Relaxed structures: Fe6Co3PtNi2

One point defect at a time was put into Fe6Co3PtNi2: Pt-on-Co antisite (site 3 of 3); Co-on-Ni antisite (next to 4 Co and 8 Fe). The perfect cell has 36 atoms. Its lattice was held, and the atoms relaxed.

Fe6Co3PtNi2 (Imm2), spin-polarized, relaxed in PBEsol:
{"group": "Imm2", "cell": {"a": 3.597, "b": 6.936, "c": 10.833}, "sites": [["Co", "2a", 0, 0, 0.4959], ["Co", "2b", 0, 0.5, 0.1694], ["Co", "2b", 0, 0.5, 0.4968], ["Fe", "4d", 0, 0.234, 0.6663], ["Fe", "4d", 0, 0.2565, 0.3364], ["Fe", "4d", 0, 0.2586, 0.9976], ["Ni", "2a", 0, 0, 0.8367], ["Ni", "2b", 0, 0.5, 0.8341], ["Pt", "2a", 0, 0, 0.1666]]}

A neutral Pt-on-Co antisite (site 3 of 3) in Fe6Co3PtNi2 (Imm2), 36-atom cell, spin-polarized, relaxed in PBEsol:
{"group": "Imm2", "cell": {"a": 6.936, "b": 10.792, "c": 10.833}, "sites": [["Co", "2a", 0, 0, 0.5029], ["Co", "2b", 0, 0.5, 0.0039], ["Co", "4d", 0, 0.1667, 0.331], ["Co", "4d", 0, 0.1682, 0.0034], ["Co", "4d", 0, 0.3324, 0.5043], ["Fe", "4c", 0.2322, 0, 0.3342], ["Fe", "4c", 0.2497, 0, 0.0064], ["Fe", "4c", 0.2498, 0, 0.6589], ["Fe", "8e", 0.2421, 0.1668, 0.5024], ["Fe", "8e", 0.2429, 0.3274, 0.3339], ["Fe", "8e", 0.2437, 0.166, 0.1637], ["Ni", "2a", 0, 0, 0.165], ["Ni", "2b", 0, 0.5, 0.6641], ["Ni", "4d", 0, 0.1682, 0.6652], ["Ni", "4d", 0, 0.332, 0.1633], ["Pt", "2a", 0, 0, 0.8326], ["Pt", "2b", 0, 0.5, 0.3318], ["Pt", "4d", 0, 0.3371, 0.8331]]}

A neutral Co-on-Ni antisite (next to 4 Co and 8 Fe) in Fe6Co3PtNi2 (Imm2), 36-atom cell, spin-polarized, relaxed in PBEsol:
{"group": "Imm2", "cell": {"a": 6.936, "b": 10.792, "c": 10.833}, "sites": [["Co", "2a", 0, 0, 0.1623], ["Co", "2a", 0, 0, 0.5041], ["Co", "2b", 0, 0.5, 0.0029], ["Co", "2b", 0, 0.5, 0.3304], ["Co", "4d", 0, 0.1667, 0.0028], ["Co", "4d", 0, 0.1676, 0.3316], ["Co", "4d", 0, 0.3334, 0.5045], ["Fe", "4c", 0.2327, 0, 0.3331], ["Fe", "4c", 0.2404, 0.5, 0.5018], ["Fe", "4c", 0.2433, 0.5, 0.1636], ["Fe", "8e", 0.2342, 0.3334, 0.3338], ["Fe", "8e", 0.2417, 0.1667, 0.5026], ["Fe", "8e", 0.243, 0.1666, 0.1638], ["Ni", "2b", 0, 0.5, 0.666], ["Ni", "4d", 0, 0.1667, 0.6659], ["Ni", "4d", 0, 0.3329, 0.1635], ["Pt", "2a", 0, 0, 0.8335], ["Pt", "4d", 0, 0.3335, 0.8333]]}
